Relaxed structures from a DFT study of Ag on Zn's site in ZnO (P63mc)

They can include metastable forms and reference structures, such as a clean host or a free molecule. Learned potentials proposed many of the starting structures, and made any amorphous part.

A periodic cell (AgO36Zn35, charge +1, net moment 2 μB), relaxed in DD-RSH-CAM:
72
Lattice="9.7064 0 0 4.8532 8.406 0 0 0 10.4233" pbc="T T T"
Zn 6.426 1.92 0.037
Zn 8.028 4.698 0.037
Zn 11.372 4.697 0.021
Zn 12.96 7.407 0.027
O 3.225 1.873 1.962
O 6.457 1.883 1.993
O 4.842 4.675 1.968
O 8.067 4.685 1.998
O 11.318 4.678 1.982
O 6.461 7.48 1.969
O 9.708 7.476 1.973
O 12.941 7.485 1.983
O 9.667 1.909 2.075
Zn 1.656 0.914 2.621
Zn 4.838 0.932 2.605
Zn 8.022 0.917 2.647
Zn 3.233 3.738 2.606
Zn 6.45 3.751 2.628
Zn 4.852 6.536 2.608
Zn 11.318 6.548 2.616
Zn 8.086 6.56 2.607
Zn 9.69 3.822 2.652
O 1.62 0.938 4.579
O 4.859 0.933 4.574
O 8.091 0.94 4.608
O 3.236 3.743 4.577
O 6.468 3.744 4.595
O 9.709 3.749 4.612
O 4.852 6.538 4.577
O 8.099 6.544 4.576
O 11.329 6.543 4.587
Zn 3.251 1.879 5.193
Zn 6.459 1.881 5.209
Zn 9.718 1.876 5.204
Zn 4.85 4.676 5.215
Zn 8.077 4.686 5.214
Zn 11.341 4.681 5.215
Zn 6.474 7.462 5.19
Zn 9.711 7.477 5.213
Zn 12.949 7.463 5.209
O 3.265 1.874 7.161
O 6.48 1.873 7.188
O 9.734 1.86 7.205
O 4.849 4.668 7.194
O 8.088 4.663 7.191
O 11.329 4.669 7.199
O 6.477 7.437 7.156
O 9.716 7.469 7.191
O 12.95 7.468 7.193
Zn 1.673 0.895 7.745
Zn 8.096 0.934 7.715
Zn 9.707 3.74 7.747
Zn 4.863 0.929 7.805
Zn 3.24 3.726 7.81
Zn 6.466 3.739 7.808
Zn 4.863 6.532 7.808
Zn 8.098 6.535 7.807
Zn 11.328 6.539 7.808
O 1.818 0.796 9.689
O 4.907 0.927 9.788
O 8.011 0.904 9.769
O 3.228 3.721 9.797
O 6.462 3.744 9.796
O 9.68 3.838 9.79
O 4.863 6.535 9.795
O 8.128 6.51 9.786
O 11.344 6.539 9.796
Zn 3.286 1.847 10.404
Ag 9.812 1.849 10.404
Zn 4.84 4.668 10.416
Zn 6.51 7.417 10.412
Zn 9.717 7.471 10.418

A periodic cell (AgO36Zn35, charge -1), relaxed in DD-RSH-CAM:
72
Lattice="9.7064 0 0 4.8532 8.406 0 0 0 10.4233" pbc="T T T"
Ag 9.738 1.888 0.125
O 3.241 1.864 1.979
O 6.472 1.865 1.979
O 4.855 4.668 1.978
O 8.091 4.671 1.981
O 11.327 4.672 1.979
O 6.475 7.469 1.981
O 9.71 7.471 1.967
O 12.943 7.469 1.98
O 9.709 1.866 2.407
Zn 1.65 0.915 2.647
Zn 4.857 0.929 2.587
Zn 8.062 0.915 2.645
Zn 3.233 3.731 2.59
Zn 6.476 3.731 2.591
Zn 9.709 3.769 2.647
Zn 4.855 6.54 2.592
Zn 8.095 6.538 2.587
Zn 11.325 6.539 2.587
O 1.665 0.911 4.635
O 4.86 0.929 4.566
O 8.055 0.912 4.634
O 3.248 3.74 4.569
O 6.47 3.74 4.57
O 9.712 3.785 4.635
O 4.859 6.531 4.57
O 8.1 6.543 4.565
O 11.326 6.543 4.566
Zn 9.713 1.87 5.117
Zn 3.26 1.876 5.211
Zn 6.46 1.876 5.212
Zn 4.859 4.671 5.212
Zn 8.079 4.684 5.21
Zn 11.346 4.684 5.211
Zn 6.481 7.454 5.211
Zn 9.713 7.473 5.211
Zn 12.945 7.456 5.213
O 9.711 1.868 7.126
O 3.263 1.883 7.171
O 6.452 1.882 7.172
O 4.856 4.668 7.187
O 8.065 4.681 7.17
O 11.354 4.682 7.171
O 6.471 7.442 7.17
O 12.947 7.445 7.172
O 9.709 7.47 7.189
Zn 1.62 0.932 7.763
Zn 4.856 0.934 7.835
Zn 8.095 0.934 7.769
Zn 3.237 3.734 7.82
Zn 6.474 3.733 7.82
Zn 9.709 3.735 7.762
Zn 4.855 6.537 7.82
Zn 8.089 6.535 7.836
Zn 11.329 6.536 7.836
O 1.83 0.815 9.67
O 7.91 0.828 9.679
O 9.711 3.98 9.669
O 4.864 0.938 9.802
O 3.249 3.741 9.799
O 6.469 3.742 9.799
O 4.859 6.53 9.799
O 8.093 6.539 9.801
O 11.335 6.543 9.802
Zn 3.244 1.863 10.408
Zn 6.484 1.864 10.408
Zn 4.859 4.671 10.42
Zn 8.098 4.675 10.41
Zn 11.327 4.677 10.408
Zn 6.481 7.475 10.41
Zn 9.713 7.473 10.396
Zn 12.947 7.482 10.409

A periodic cell (AgO36Zn35, net moment 1 μB), relaxed in DD-RSH-CAM:
72
Lattice="9.7064 0 0 4.8532 8.406 0 0 0 10.4233" pbc="T T T"
Zn 6.45 1.895 0.013
Ag 9.697 1.855 0.001
Zn 8.075 4.7 0.003
Zn 6.489 7.438 0.004
Zn 12.96 7.429 0.016
O 3.239 1.861 1.969
O 6.482 1.865 1.98
O 4.853 4.666 1.975
O 8.089 4.675 1.983
O 11.325 4.675 1.971
O 6.476 7.469 1.983
O 9.714 7.474 1.972
O 12.949 7.478 1.982
O 9.705 1.87 2.24
Zn 1.64 0.919 2.644
Zn 4.857 0.932 2.598
Zn 3.231 3.73 2.591
Zn 6.474 3.738 2.603
Zn 9.707 3.765 2.643
Zn 4.86 6.533 2.603
Zn 8.098 6.542 2.6
Zn 11.327 6.54 2.6
Zn 8.075 0.923 2.666
O 1.65 0.924 4.623
O 4.867 0.936 4.575
O 8.081 0.927 4.643
O 3.245 3.738 4.57
O 6.474 3.74 4.578
O 9.716 3.769 4.623
O 4.86 6.533 4.579
O 8.103 6.545 4.573
O 11.335 6.546 4.575
Zn 3.259 1.877 5.208
Zn 6.466 1.88 5.215
Zn 9.726 1.88 5.164
Zn 4.858 4.669 5.209
Zn 8.085 4.684 5.205
Zn 11.347 4.683 5.208
Zn 6.482 7.459 5.204
Zn 9.717 7.476 5.205
Zn 12.953 7.458 5.214
O 3.261 1.874 7.179
O 6.47 1.874 7.193
O 9.724 1.877 7.169
O 4.852 4.663 7.189
O 8.07 4.678 7.172
O 11.347 4.683 7.178
O 6.471 7.446 7.171
O 9.712 7.471 7.186
O 12.952 7.461 7.191
Zn 8.106 0.939 7.716
Zn 1.638 0.918 7.753
Zn 4.859 0.929 7.815
Zn 3.235 3.731 7.816
Zn 6.473 3.741 7.815
Zn 9.707 3.759 7.763
Zn 4.861 6.528 7.814
Zn 8.092 6.536 7.816
Zn 11.327 6.54 7.816
O 1.757 0.82 9.703
O 8.026 0.887 9.73
O 9.687 3.924 9.708
O 4.883 0.936 9.794
O 3.23 3.728 9.8
O 6.47 3.74 9.799
O 4.86 6.525 9.798
O 8.105 6.548 9.789
O 11.344 6.562 9.794
Zn 3.252 1.853 10.41
Zn 4.846 4.659 10.422
Zn 11.325 4.691 10.411
Zn 9.713 7.472 10.415
